Relaxed structures: Zr2Sn2S7Se

In Zr2Sn2S7Se, every Sn atom was replaced by Ti, V or Hf. Each began in the structure of Zr2Sn2S7Se, and the atoms and the lattice relaxed within its symmetry.

Zr2Sn2S7Se (Cm), relaxed in PBEsol (VASP):
{"group": "Cm", "cell": {"a": 12.763, "b": 7.31, "c": 7.241, "beta": 123.8}, "sites": [["S", "2a", 0.3624, 0.5, 0.1027], ["S", "2a", 0.39, 0.5, 0.6222], ["S", "2a", 0.3906, 0, 0.1347], ["S", "4b", 0.1205, 0.2577, 0.634], ["S", "4b", 0.133, 0.2554, 0.1453], ["Se", "2a", 0.3475, 0, 0.5994], ["Sn", "2a", 0.0965, 0.5, 0.8657], ["Sn", "2a", 0.1504, 0.5, 0.4148], ["Zr", "4b", 0.3777, 0.2537, 0.3509]]}

Zr2Ti2S7Se (Cm), relaxed in PBEsol (VASP):
{"group": "Cm", "cell": {"a": 12.072, "b": 7.315, "c": 6.886, "beta": 124.13}, "sites": [["S", "2a", 0.3683, 0.5, 0.6221], ["S", "2a", 0.3719, 0.5, 0.11], ["S", "2a", 0.3817, 0, 0.1251], ["S", "4b", 0.1227, 0.266, 0.1277], ["S", "4b", 0.1283, 0.2673, 0.6333], ["Se", "2a", 0.3721, 0, 0.6476], ["Ti", "2a", 0.124, 0.5, 0.8667], ["Ti", "2a", 0.1289, 0.5, 0.3716], ["Zr", "4b", 0.3756, 0.253, 0.3675]]}

Zr2V2S7Se (Cm), spin-polarized, relaxed in PBEsol (VASP):
{"group": "Cm", "cell": {"a": 11.74, "b": 7.331, "c": 6.617, "beta": 123.63}, "sites": [["S", "2a", 0.3709, 0.5, 0.6322], ["S", "2a", 0.3715, 0.5, 0.1007], ["S", "2a", 0.3831, 0, 0.1198], ["S", "4b", 0.1181, 0.2703, 0.1177], ["S", "4b", 0.133, 0.2716, 0.633], ["Se", "2a", 0.3689, 0, 0.6507], ["V", "2a", 0.1255, 0.5, 0.3781], ["V", "2a", 0.127, 0.5, 0.8783], ["Zr", "4b", 0.3754, 0.2547, 0.3694]]}

Zr2Hf2S7Se (Cm), relaxed in PBEsol (VASP):
{"group": "Cm", "cell": {"a": 12.516, "b": 7.333, "c": 7.217, "beta": 124.69}, "sites": [["Hf", "2a", 0.1262, 0.5, 0.375], ["Hf", "2a", 0.1277, 0.5, 0.8772], ["S", "2a", 0.3717, 0.5, 0.6164], ["S", "2a", 0.3723, 0.5, 0.1216], ["S", "2a", 0.3803, 0, 0.1337], ["S", "4b", 0.1233, 0.2588, 0.6224], ["S", "4b", 0.1275, 0.2583, 0.1262], ["Se", "2a", 0.3684, 0, 0.6338], ["Zr", "4b", 0.3759, 0.2518, 0.3725]]}

Zr2V2S7Se (Cm), held on the lattice of Zr2Sn2S7Se, spin-polarized, relaxed in r2SCAN (VASP):
{"group": "Cm", "cell": {"a": 12.886, "b": 7.443, "c": 7.343, "beta": 124.16}, "sites": [["S", "2a", 0.3477, 0.5, 0.1028], ["S", "2a", 0.3508, 0.5, 0.5842], ["S", "2a", 0.3896, 0, 0.1476], ["S", "4b", 0.1223, 0.2834, 0.6191], ["S", "4b", 0.1251, 0.2752, 0.1232], ["Se", "2a", 0.3799, 0, 0.6367], ["V", "2a", 0.1205, 0.5, 0.3454], ["V", "2a", 0.1237, 0.5, 0.917], ["Zr", "4b", 0.3965, 0.2519, 0.3908]]}

Zr2V2S7Se (Cm), held on the lattice of Zr2Sn2S7Se, spin-polarized, relaxed in PBEsol (VASP):
{"group": "Cm", "cell": {"a": 12.763, "b": 7.312, "c": 7.24, "beta": 123.79}, "sites": [["S", "2a", 0.3477, 0.5, 0.0998], ["S", "2a", 0.3485, 0.5, 0.5864], ["S", "2a", 0.3913, 0, 0.1444], ["S", "4b", 0.1228, 0.2855, 0.6208], ["S", "4b", 0.1271, 0.2725, 0.1269], ["Se", "2a", 0.3794, 0, 0.6411], ["V", "2a", 0.1192, 0.5, 0.3413], ["V", "2a", 0.1228, 0.5, 0.9109], ["Zr", "4b", 0.3957, 0.2528, 0.3903]]}
